Relaxed structures: VIr

In VIr, one Ir atom in 16 was replaced by Si, Cr or Nb. All runs used one cell of 32 atoms, in which the atoms and the lattice relaxed.

VIr (P4/mmm), relaxed in vdW-DF3-opt1 (Quantum ESPRESSO):
{"group": "P4/mmm", "cell": {"a": 2.728, "c": 3.646}, "sites": [["Ir", "1d", 0.5, 0.5, 0.5], ["V", "1a", 0, 0, 0]]}

Si substituting for Ir in VIr (P4/mmm), 1 in 16, relaxed in r2SCAN (our DFT code):
{"group": "I4/mmm", "cell": {"a": 7.68, "c": 14.744}, "sites": [["Ir", "2a", 0, 0, 0], ["Ir", "4c", 0, 0.5, 0], ["Ir", "4d", 0, 0.5, 0.25], ["Ir", "4e", 0, 0, 0.2559], ["Ir", "8f", 0.25, 0.25, 0.25], ["Ir", "8h", 0.2456, 0.2456, 0.5], ["Si", "2b", 0, 0, 0.5], ["V", "16n", 0, 0.2452, 0.1256], ["V", "16n", 0, 0.2561, 0.3738]]}

Si substituting for Ir in VIr (P4/mmm), 1 in 16, relaxed in PBEsol (our DFT code):
{"group": "I4/mmm", "cell": {"a": 7.627, "c": 14.734}, "sites": [["Ir", "2a", 0, 0, 0], ["Ir", "4c", 0, 0.5, 0], ["Ir", "4d", 0, 0.5, 0.25], ["Ir", "4e", 0, 0, 0.2536], ["Ir", "8f", 0.25, 0.25, 0.25], ["Ir", "8h", 0.246, 0.246, 0.5], ["Si", "2b", 0, 0, 0.5], ["V", "16n", 0, 0.2468, 0.1254], ["V", "16n", 0, 0.2547, 0.3738]]}

Si substituting for Ir in VIr (P4/mmm), 1 in 16, relaxed in r2SCAN+rVV10 (our DFT code):
{"group": "I4/mmm", "cell": {"a": 7.66, "c": 14.71}, "sites": [["Ir", "2a", 0, 0, 0], ["Ir", "4c", 0, 0.5, 0], ["Ir", "4d", 0, 0.5, 0.25], ["Ir", "4e", 0, 0, 0.2554], ["Ir", "8f", 0.25, 0.25, 0.25], ["Ir", "8h", 0.2457, 0.2457, 0.5], ["Si", "2b", 0, 0, 0.5], ["V", "16n", 0, 0.2456, 0.1256], ["V", "16n", 0, 0.2556, 0.3738]]}

Cr substituting for Ir in VIr (P4/mmm), 1 in 16, spin-polarized, relaxed in r2SCAN (our DFT code):
{"group": "I4/mmm", "cell": {"a": 7.763, "c": 14.552}, "sites": [["Cr", "2b", 0, 0, 0.5], ["Ir", "2a", 0, 0, 0], ["Ir", "4c", 0, 0.5, 0], ["Ir", "4d", 0, 0.5, 0.25], ["Ir", "4e", 0, 0, 0.2641], ["Ir", "8f", 0.25, 0.25, 0.25], ["Ir", "8h", 0.2469, 0.2469, 0.5], ["V", "16n", 0, 0.2396, 0.1261], ["V", "16n", 0, 0.2617, 0.3746]]}

Cr substituting for Ir in VIr (P4/mmm), 1 in 16, spin-polarized, relaxed in PBEsol (our DFT code):
{"group": "I4/mmm", "cell": {"a": 7.692, "c": 14.515}, "sites": [["Cr", "2b", 0, 0, 0.5], ["Ir", "2a", 0, 0, 0], ["Ir", "4c", 0, 0.5, 0], ["Ir", "4d", 0, 0.5, 0.25], ["Ir", "4e", 0, 0, 0.2623], ["Ir", "8f", 0.25, 0.25, 0.25], ["Ir", "8h", 0.2478, 0.2478, 0.5], ["V", "16n", 0, 0.2413, 0.1261], ["V", "16n", 0, 0.2589, 0.3756]]}

Cr substituting for Ir in VIr (P4/mmm), 1 in 16, spin-polarized, relaxed in r2SCAN+rVV10 (our DFT code):
{"group": "I4/mmm", "cell": {"a": 7.74, "c": 14.511}, "sites": [["Cr", "2b", 0, 0, 0.5], ["Ir", "2a", 0, 0, 0], ["Ir", "4c", 0, 0.5, 0], ["Ir", "4d", 0, 0.5, 0.25], ["Ir", "4e", 0, 0, 0.2643], ["Ir", "8f", 0.25, 0.25, 0.25], ["Ir", "8h", 0.2471, 0.2471, 0.5], ["V", "16n", 0, 0.2396, 0.1261], ["V", "16n", 0, 0.2617, 0.3747]]}

Nb substituting for Ir in VIr (P4/mmm), 1 in 16, relaxed in r2SCAN (our DFT code):
{"group": "I4/mmm", "cell": {"a": 7.787, "c": 14.584}, "sites": [["Ir", "2a", 0, 0, 0], ["Ir", "4c", 0, 0.5, 0], ["Ir", "4d", 0, 0.5, 0.25], ["Ir", "4e", 0, 0, 0.2727], ["Ir", "8f", 0.25, 0.25, 0.25], ["Ir", "8h", 0.2499, 0.2499, 0], ["Nb", "2b", 0, 0, 0.5], ["V", "16n", 0, 0.2341, 0.1267], ["V", "16n", 0, 0.2701, 0.3729]]}

Nb substituting for Ir in VIr (P4/mmm), 1 in 16, relaxed in PBEsol (our DFT code):
{"group": "I4/mmm", "cell": {"a": 7.728, "c": 14.576}, "sites": [["Ir", "2a", 0, 0, 0], ["Ir", "4c", 0, 0.5, 0], ["Ir", "4d", 0, 0.5, 0.25], ["Ir", "4e", 0, 0, 0.2697], ["Ir", "8f", 0.25, 0.25, 0.25], ["Ir", "8h", 0.2496, 0.2496, 0], ["Nb", "2b", 0, 0, 0.5], ["V", "16n", 0, 0.2362, 0.1267], ["V", "16n", 0, 0.2688, 0.3729]]}

Nb substituting for Ir in VIr (P4/mmm), 1 in 16, relaxed in vdW-DF3-opt1 (Quantum ESPRESSO):
{"group": "I4/mmm", "cell": {"a": 7.755, "c": 14.601}, "sites": [["Ir", "2a", 0, 0, 0], ["Ir", "4c", 0, 0.5, 0], ["Ir", "4d", 0, 0.5, 0.25], ["Ir", "4e", 0, 0, 0.2706], ["Ir", "8f", 0.25, 0.25, 0.25], ["Ir", "8h", 0.2499, 0.2499, 0.5], ["Nb", "2b", 0, 0, 0.5], ["V", "16n", 0, 0.2355, 0.1267], ["V", "16n", 0, 0.2693, 0.3729]]}

Nb substituting for Ir in VIr (P4/mmm), 1 in 16, relaxed in r2SCAN+rVV10 (our DFT code):
{"group": "I4/mmm", "cell": {"a": 7.766, "c": 14.546}, "sites": [["Ir", "2a", 0, 0, 0], ["Ir", "4c", 0, 0.5, 0], ["Ir", "4d", 0, 0.5, 0.25], ["Ir", "4e", 0, 0, 0.2723], ["Ir", "8f", 0.25, 0.25, 0.25], ["Ir", "8h", 0.2498, 0.2498, 0], ["Nb", "2b", 0, 0, 0.5], ["V", "16n", 0, 0.2344, 0.1267], ["V", "16n", 0, 0.2699, 0.3729]]}
